Relaxed structures: MgHfN2

In MgHfN2, one Hf atom in 8 was replaced by Al, Ga or In. All runs used one cell of 32 atoms, in which the atoms and the lattice relaxed.

Al substituting for Hf in MgHfN2 (I-42d), 1 in 8, spin-polarized, relaxed in PBE (VASP):
{"group": "I-4", "cell": {"a": 6.821, "c": 19.239}, "sites": [["Al", "2d", 0, 0.5, 0.75], ["Hf", "2a", 0, 0, 0], ["Hf", "2b", 0, 0, 0.5], ["Hf", "2c", 0, 0.5, 0.25], ["Hf", "8g", 0.2444, 0.2549, 0.8732], ["Mg", "4e", 0, 0, 0.25], ["Mg", "4f", 0, 0.5, 0.002], ["Mg", "8g", 0.2482, 0.7483, 0.8729], ["N", "8g", 0.0041, 0.2452, 0.9379], ["N", "8g", 0.0049, 0.729, 0.6909], ["N", "8g", 0.0077, 0.7448, 0.1879], ["N", "8g", 0.0087, 0.2408, 0.4354]]}

Ga substituting for Hf in MgHfN2 (I-42d), 1 in 8, spin-polarized, relaxed in PBE (VASP):
{"group": "I-4", "cell": {"a": 6.823, "c": 19.336}, "sites": [["Ga", "2d", 0, 0.5, 0.75], ["Hf", "2a", 0, 0, 0], ["Hf", "2b", 0, 0, 0.5], ["Hf", "2c", 0, 0.5, 0.25], ["Hf", "8g", 0.2459, 0.2535, 0.8739], ["Mg", "4e", 0, 0, 0.2494], ["Mg", "4f", 0, 0.5, 0.0012], ["Mg", "8g", 0.2495, 0.7498, 0.8735], ["N", "8g", 0.0039, 0.737, 0.689], ["N", "8g", 0.0041, 0.2444, 0.9377], ["N", "8g", 0.0076, 0.7442, 0.1876], ["N", "8g", 0.0089, 0.2418, 0.4363]]}

In substituting for Hf in MgHfN2 (I-42d), 1 in 8, spin-polarized, relaxed in PBE (VASP):
{"group": "I-4", "cell": {"a": 6.849, "c": 19.53}, "sites": [["Hf", "2a", 0, 0, 0], ["Hf", "2b", 0, 0, 0.5], ["Hf", "2c", 0, 0.5, 0.25], ["Hf", "8g", 0.2496, 0.2503, 0.3757], ["In", "2d", 0, 0.5, 0.75], ["Mg", "4e", 0, 0, 0.2493], ["Mg", "4f", 0, 0.5, 0.5011], ["Mg", "8g", 0.2473, 0.2519, 0.1245], ["N", "8g", 0.0038, 0.7554, 0.6836], ["N", "8g", 0.0055, 0.2423, 0.9374], ["N", "8g", 0.0076, 0.7429, 0.1875], ["N", "8g", 0.0082, 0.2449, 0.4386]]}
